Relaxed structures: Sb4SeTe5

One point defect at a time was put into Sb4SeTe5: Sb vacancy (next to 3 Se and 3 Te); Te vacancy (site 1 of 3); Sb interstitial. The perfect cell has 30 atoms. Its lattice was held, and the atoms relaxed.

Sb4SeTe5 (C2/m), relaxed in PBE+D3(BJ) (VASP):
{"group": "C2/m", "cell": {"a": 7.327, "b": 4.23, "c": 19.857, "beta": 97.07}, "sites": [["Sb", "4i", 0.1956, 0.5, 0.0886], ["Sb", "4i", 0.2001, 0, 0.6005], ["Se", "2a", 0, 0, 0], ["Te", "2d", 0, 0.5, 0.5], ["Te", "4i", 0.1034, 0, 0.3116], ["Te", "4i", 0.108, 0.5, 0.8236]]}

A neutral Sb vacancy (next to 3 Se and 3 Te) in Sb4SeTe5 (C2/m), 30-atom cell, spin-polarized, relaxed in PBE+D3(BJ) (VASP):
29
Lattice="0 7.3272 0 6.3456 3.6636 0 -2.1152 -1.2212 -19.7059" pbc="T T T"
Sb 0.023 0.023 -18.11
Sb 2.146 3.672 -18.11
Sb 4.246 7.336 -18.091
Te 2.132 1.236 -16.338
Te 0.041 4.908 -16.27
Te 4.252 4.892 -16.338
Te -0.026 2.432 -13.565
Te 2.09 6.092 -13.576
Te 4.208 9.752 -13.565
Sb -0.019 -0.01 -11.815
Sb 2.097 3.652 -11.815
Sb 4.213 7.317 -11.803
Te 2.104 1.218 -9.775
Te -0.027 4.869 -9.782
Te 4.222 4.877 -9.775
Sb -0.009 2.44 -7.768
Sb 4.224 9.763 -7.768
Sb 2.101 6.098 -7.719
Te -0.021 0.004 -5.994
Te 2.108 3.644 -5.994
Te 4.23 7.327 -5.997
Te 0.045 4.911 -3.504
Te 4.165 4.937 -3.441
Te 2.128 8.465 -3.441
Sb 0.012 2.452 -1.899
Sb 4.245 9.776 -1.899
Se 2.135 3.614 -0.049
Se 6.312 3.706 -0.049
Se 4.309 7.373 -0.039

A neutral Te vacancy (site 1 of 3) in Sb4SeTe5 (C2/m), 30-atom cell, relaxed in PBE+D3(BJ) (VASP):
29
Lattice="0 7.3272 0 6.3456 3.6636 0 -2.1152 -1.2212 -19.7059" pbc="T T T"
Se -0.074 2.477 -19.676
Se 2.108 6.024 -19.676
Se -1.986 -1.147 -19.61
Sb -0.007 -0.004 -17.973
Sb 2.12 3.427 -17.86
Sb 4.028 7.45 -17.86
Te -0.024 4.838 -16.288
Te 4.178 4.887 -16.288
Te 0.052 2.432 -13.612
Te 4.226 2.44 -13.613
Te 2.132 6.156 -13.612
Sb 0.019 0.011 -11.881
Sb 2.134 3.672 -11.88
Sb 4.247 7.339 -11.88
Te 2.138 1.234 -9.895
Te 0.021 4.898 -9.869
Te 4.253 4.897 -9.869
Sb 0.014 2.46 -7.902
Sb 4.252 2.455 -7.887
Sb 2.137 6.11 -7.902
Te 0.03 0.017 -6.156
Te 2.131 3.678 -6.148
Te 4.251 7.334 -6.148
Te 2.119 1.224 -3.458
Te -0.018 4.912 -3.432
Te 4.245 4.855 -3.432
Sb -0.021 2.478 -1.732
Sb 2.135 6.07 -1.732
Sb 4.155 2.399 -1.648

A neutral Sb interstitial in Sb4SeTe5 (C2/m), 30-atom cell, relaxed in PBE+D3(BJ) (VASP):
31
Lattice="0 7.3272 0 6.3456 3.6636 0 -2.1152 -1.2212 -19.7059" pbc="T T T"
Se -0.007 2.482 -19.476
Se -2.085 6.08 -19.476
Se 2.077 6.084 -19.476
Sb -0.006 0.004 -17.769
Sb 2.116 3.656 -17.769
Sb 4.23 7.327 -17.775
Te 2.11 1.23 -16.063
Te -0.007 4.881 -16.087
Te 4.235 4.876 -16.063
Te 0.004 2.438 -13.748
Te 4.229 2.448 -13.748
Te 2.123 6.11 -13.714
Sb 0.003 0.009 -12.034
Sb 2.124 3.662 -12.034
Sb 4.234 7.329 -12.024
Te 0.019 4.896 -10.088
Te 4.224 4.896 -10.088
Te 2.121 8.537 -10.088
Sb 0.013 2.457 -8.229
Sb 2.125 6.111 -8.248
Sb 4.25 9.774 -8.229
Te -0.094 0.056 -6.421
Te 2.117 3.554 -6.421
Te 4.311 7.374 -6.432
Sb 2.106 6.101 -4.81
Te 2.115 1.346 -3.176
Te -0.102 4.826 -3.164
Te 4.338 4.822 -3.176
Sb -0.016 2.433 -1.379
Sb 4.214 2.434 -1.379
Sb 2.103 6.099 -1.374
